Dy4Mn5Co3 (P63/mmc)

The starting structure is that of HfMn2 (P63/mmc), with Hf replaced by Dy, and the Mn on one of its sites replaced by Co.

Method
VASP relaxed the atoms and the lattice in PBE, with PBE PAW potentials (Mn_pv, Co, Dy_3), a 520 eV cutoff, Gaussian smearing of 0.1 eV and 6×6×2 k-points along the computed cell's own vectors. The spins are collinear and spin–orbit coupling is left out, so no moment has an orbital part. An atom's moment is the part within a sphere round it, so the atoms' moments needn't add up to the cell's. In a test, such moments on V to Ni lay typically 0.2 to 0.4 μB from measured ordered moments. In a test, a search of spin orders like the one below ended with antiparallel spins for three in four known antiferromagnets, and with parallel ones for seven in eight ferromagnets.

Computing times, on virtual CPUs of a shared Intel Xeon server
Method | k-points | Work | Runs | Total CPU time
PBE (VASP) | 6×6×2 | 1 cell of 24 atoms, relaxed | 8 | 42 h
A total includes any relaxation, mostly from another method's geometry, and further runs for band edges, spin states, other properties or references, whose cells and meshes can differ.

The 4f electrons of Dy are frozen in the core, as in Dy³⁺, so no computed moment includes theirs. By Hund's rules the free ion has 10 μB, from spin and orbit together, and a crystal's field can lower that. The PBE formation energy is against the pure elements, each relaxed by the same method, and has no fitted corrections. In a test on known compounds, such values lay typically 0.05 eV per atom from measured enthalpies, and over 0.18 in one case of ten. It doesn't show whether the crystal is stable against other compounds.

Structure
The crystal is hexagonal, P63/mmc (No. 194), with a = 5.077 Å, c = 16.908 Å. These and the sites are of the conventional cell, and the computed one has 24 atoms.

Element | Site | Position | Spin moment in PBE, without the 4f electrons of Dy (μB)
Mn | 4f | 1/3, 2/3, 0.1304 | 2.52
Mn | 6g | 0, 1/2, 0 | 0.00
Co | 6h | 0.1648, 0.3297, 1/4 | 0.96
Dy | 4e | 0, 0, 0.0937 | −0.13
Dy | 4f | 2/3, 1/3, 0.1594 | −0.26

Results
Net spin moment of the 24-atom cell, without the 4f electrons of Dy: PBE gives 14.48 μB
Formation energy: PBE gives −0.007 eV/atom
Volume: PBE gives 15.72 Å³ per atom

In PBE the state given has parallel spins, and no gap or one of under 0.1 eV. Its spins started with sizes of 4 μB on Mn and 2.5 μB on Co. The crystal was first relaxed from a start with parallel spins, and two other patterns of signs were then tried at that geometry. The first state is the one given. The nearest other had antiparallel spins that cancel, and lay 2 meV per atom of Co or Mn above it. So small a difference leaves the true order open. The relaxation kept the symmetry of the atoms and their starting spins. Any distortions of under 0.02 Å were then averaged out.